Relaxed structures: Ag3AuSe2

A uniaxial stress strained Ag3AuSe2 along [11-20]. Positive strain is tensile. Indices refer to the conventional cell of the ordered crystal (R32). The atoms and the rest of the lattice relaxed, so that the only stress is the imposed one.

Ag3AuSe2 (R32), relaxed in r2SCAN+SOC:
{"group": "R32", "cell": {"a": 7.381, "c": 8.497}, "sites": [["Ag", "9d", 0, 0.7011, 0], ["Au", "3b", 0, 0, 0.5], ["Se", "6c", 0, 0, 0.2093]]}

Ag3AuSe2 (R32), -2% uniaxial strain along [11-20], relaxed in r2SCAN:
{"group": "C2", "cell": {"a": 7.11, "b": 7.229, "c": 5.194, "beta": 93.71}, "sites": [["Ag", "2a", 0, 0.3003, 0], ["Ag", "4c", 0.1489, 0.8547, 0.7014], ["Au", "2b", 0, 0.4964, 0.5], ["Se", "4c", 0.2091, 0.9969, 0.2102]]}

Ag3AuSe2 (R32), -2% uniaxial strain along [11-20], relaxed in PBEsol:
{"group": "C2", "cell": {"a": 7.009, "b": 7.119, "c": 5.115, "beta": 93.69}, "sites": [["Ag", "2a", 0, 0.3033, 0], ["Ag", "4c", 0.1503, 0.8532, 0.6986], ["Au", "2b", 0, 0.4963, 0.5], ["Se", "4c", 0.2043, 0.997, 0.2055]]}

Ag3AuSe2 (R32), -2% uniaxial strain along [11-20], relaxed in r2SCAN+SOC:
{"group": "C2", "cell": {"a": 7.096, "b": 7.233, "c": 5.196, "beta": 93.84}, "sites": [["Ag", "2a", 0, 0.3013, 0], ["Ag", "4c", 0.1492, 0.8542, 0.7006], ["Au", "2b", 0, 0.4963, 0.5], ["Se", "4c", 0.2092, 0.997, 0.2103]]}

Ag3AuSe2 (R32), -2% uniaxial strain along [11-20], relaxed in HSE06:
{"group": "C2", "cell": {"a": 7.126, "b": 7.267, "c": 5.228, "beta": 93.59}, "sites": [["Ag", "2a", 0, 0.2975, 0], ["Ag", "4c", 0.1467, 0.8557, 0.705], ["Au", "2b", 0, 0.4961, 0.5], ["Se", "4c", 0.212, 0.9976, 0.2131]]}

Ag3AuSe2 (R32), -1% uniaxial strain along [11-20], relaxed in r2SCAN:
{"group": "C2", "cell": {"a": 7.104, "b": 7.303, "c": 5.156, "beta": 93.46}, "sites": [["Ag", "2a", 0, 0.2992, 0], ["Ag", "4c", 0.149, 0.8528, 0.7016], ["Au", "2b", 0, 0.4982, 0.5], ["Se", "4c", 0.2092, 0.9985, 0.2097]]}

Ag3AuSe2 (R32), -1% uniaxial strain along [11-20], relaxed in PBEsol:
{"group": "C2", "cell": {"a": 7.002, "b": 7.191, "c": 5.077, "beta": 93.43}, "sites": [["Ag", "2a", 0, 0.302, 0], ["Ag", "4c", 0.1504, 0.8514, 0.6989], ["Au", "2b", 0, 0.4982, 0.5], ["Se", "4c", 0.2043, 0.9985, 0.205]]}

Ag3AuSe2 (R32), -1% uniaxial strain along [11-20], relaxed in r2SCAN+SOC:
{"group": "C2", "cell": {"a": 7.092, "b": 7.307, "c": 5.157, "beta": 93.59}, "sites": [["Ag", "2a", 0, 0.3001, 0], ["Ag", "4c", 0.1493, 0.8524, 0.7009], ["Au", "2b", 0, 0.4982, 0.5], ["Se", "4c", 0.2092, 0.9985, 0.2098]]}

Ag3AuSe2 (R32), -1% uniaxial strain along [11-20], relaxed in HSE06:
{"group": "C2", "cell": {"a": 7.128, "b": 7.342, "c": 5.186, "beta": 93.42}, "sites": [["Ag", "2a", 0, 0.2961, 0], ["Ag", "4c", 0.147, 0.8541, 0.7051], ["Au", "2b", 0, 0.4981, 0.5], ["Se", "4c", 0.2119, 0.9988, 0.2125]]}

Ag3AuSe2 (R32), +1% uniaxial strain along [11-20], relaxed in r2SCAN:
{"group": "C2", "cell": {"a": 7.091, "b": 7.45, "c": 5.08, "beta": 92.93}, "sites": [["Ag", "2a", 0, 0.297, 0], ["Ag", "4c", 0.1492, 0.8492, 0.7021], ["Au", "2b", 0, 0.5017, 0.5], ["Se", "4c", 0.2093, 0.0014, 0.2087]]}

Ag3AuSe2 (R32), +1% uniaxial strain along [11-20], relaxed in PBEsol:
{"group": "C2", "cell": {"a": 6.982, "b": 7.336, "c": 5.005, "beta": 92.86}, "sites": [["Ag", "2a", 0, 0.2996, 0], ["Ag", "4c", 0.1504, 0.8479, 0.6995], ["Au", "2b", 0, 0.5018, 0.5], ["Se", "4c", 0.2046, 0.0014, 0.2039]]}

Ag3AuSe2 (R32), +1% uniaxial strain along [11-20], relaxed in r2SCAN+SOC:
{"group": "C2", "cell": {"a": 7.085, "b": 7.455, "c": 5.076, "beta": 93.09}, "sites": [["Ag", "2a", 0, 0.2977, 0], ["Ag", "4c", 0.1496, 0.8488, 0.7014], ["Au", "2b", 0, 0.5018, 0.5], ["Se", "4c", 0.2094, 0.0015, 0.2088]]}

Ag3AuSe2 (R32), +1% uniaxial strain along [11-20], relaxed in HSE06:
{"group": "C2", "cell": {"a": 7.133, "b": 7.49, "c": 5.102, "beta": 93.07}, "sites": [["Ag", "2a", 0, 0.2935, 0], ["Ag", "4c", 0.1478, 0.8512, 0.7052], ["Au", "2b", 0, 0.5018, 0.5], ["Se", "4c", 0.212, 0.0012, 0.2114]]}

Ag3AuSe2 (R32), +2% uniaxial strain along [11-20], relaxed in r2SCAN:
{"group": "C2", "cell": {"a": 7.086, "b": 7.524, "c": 5.04, "beta": 92.66}, "sites": [["Ag", "2a", 0, 0.2958, 0], ["Ag", "4c", 0.1494, 0.8475, 0.7022], ["Au", "2b", 0, 0.5035, 0.5], ["Se", "4c", 0.2094, 0.0028, 0.2081]]}

Ag3AuSe2 (R32), +2% uniaxial strain along [11-20], relaxed in PBEsol:
{"group": "C2", "cell": {"a": 6.977, "b": 7.409, "c": 4.965, "beta": 92.58}, "sites": [["Ag", "2a", 0, 0.2984, 0], ["Ag", "4c", 0.1506, 0.8462, 0.6997], ["Au", "2b", 0, 0.5035, 0.5], ["Se", "4c", 0.2047, 0.0028, 0.2033]]}

Ag3AuSe2 (R32), +2% uniaxial strain along [11-20], relaxed in r2SCAN+SOC:
{"group": "C2", "cell": {"a": 7.083, "b": 7.529, "c": 5.034, "beta": 92.85}, "sites": [["Ag", "2a", 0, 0.2965, 0], ["Ag", "4c", 0.1498, 0.8472, 0.7015], ["Au", "2b", 0, 0.5035, 0.5], ["Se", "4c", 0.2095, 0.0028, 0.2083]]}

Ag3AuSe2 (R32), +2% uniaxial strain along [11-20], relaxed in HSE06:
{"group": "C2", "cell": {"a": 7.138, "b": 7.564, "c": 5.058, "beta": 92.91}, "sites": [["Ag", "2a", 0, 0.2922, 0], ["Ag", "4c", 0.1483, 0.8498, 0.7052], ["Au", "2b", 0, 0.5036, 0.5], ["Se", "4c", 0.212, 0.0023, 0.2109]]}

Ag3AuSe2 (R32), +2% uniaxial strain along [11-20], other dimensions held, relaxed in r2SCAN:
{"group": "C2", "cell": {"a": 7.098, "b": 7.524, "c": 5.118, "beta": 93.18}, "sites": [["Ag", "2a", 0, 0.298, 0], ["Ag", "4c", 0.1494, 0.8484, 0.7013], ["Au", "2b", 0, 0.5019, 0.5], ["Se", "4c", 0.2096, 0.0017, 0.2088]]}

Ag3AuSe2 (R32), +2% uniaxial strain along [11-20], other dimensions held, relaxed in PBEsol:
{"group": "C2", "cell": {"a": 6.992, "b": 7.409, "c": 5.041, "beta": 93.15}, "sites": [["Ag", "2a", 0, 0.3005, 0], ["Ag", "4c", 0.1506, 0.8472, 0.6988], ["Au", "2b", 0, 0.5019, 0.5], ["Se", "4c", 0.2048, 0.0016, 0.204]]}

Ag3AuSe2 (R32), +2% uniaxial strain along [11-20], other dimensions held, relaxed in r2SCAN+SOC:
{"group": "C2", "cell": {"a": 7.088, "b": 7.529, "c": 5.117, "beta": 93.35}, "sites": [["Ag", "2a", 0, 0.2988, 0], ["Ag", "4c", 0.1499, 0.848, 0.7004], ["Au", "2b", 0, 0.5018, 0.5], ["Se", "4c", 0.2097, 0.0017, 0.2089]]}

Ag3AuSe2 (R32), +2% uniaxial strain along [11-20], other dimensions held, relaxed in HSE06:
{"group": "C2", "cell": {"a": 7.13, "b": 7.564, "c": 5.144, "beta": 93.25}, "sites": [["Ag", "2a", 0, 0.2945, 0], ["Ag", "4c", 0.1478, 0.8504, 0.7045], ["Au", "2b", 0, 0.5018, 0.5], ["Se", "4c", 0.2123, 0.0015, 0.2114]]}
